Relaxed structures: TiSi

Hydrostatic pressure was applied to TiSi. The atoms and the lattice relaxed at each pressure.

TiSi (Pnma), at 5 GPa, relaxed in PBE (Quantum ESPRESSO):
{"group": "Pnma", "cell": {"a": 6.45, "b": 3.612, "c": 4.958}, "sites": [["Si", "4c", 0.0441, 0.25, 0.646], ["Ti", "4c", 0.1759, 0.25, 0.1288]]}

TiSi (Pnma), at 10 GPa, relaxed in PBE (Quantum ESPRESSO):
{"group": "Pnma", "cell": {"a": 6.375, "b": 3.582, "c": 4.916}, "sites": [["Si", "4c", 0.0442, 0.25, 0.646], ["Ti", "4c", 0.1755, 0.25, 0.1288]]}

TiSi (Pnma), at 20 GPa, relaxed in PBE (Quantum ESPRESSO):
{"group": "Pnma", "cell": {"a": 6.247, "b": 3.532, "c": 4.844}, "sites": [["Si", "4c", 0.0445, 0.25, 0.6461], ["Ti", "4c", 0.1749, 0.25, 0.1289]]}
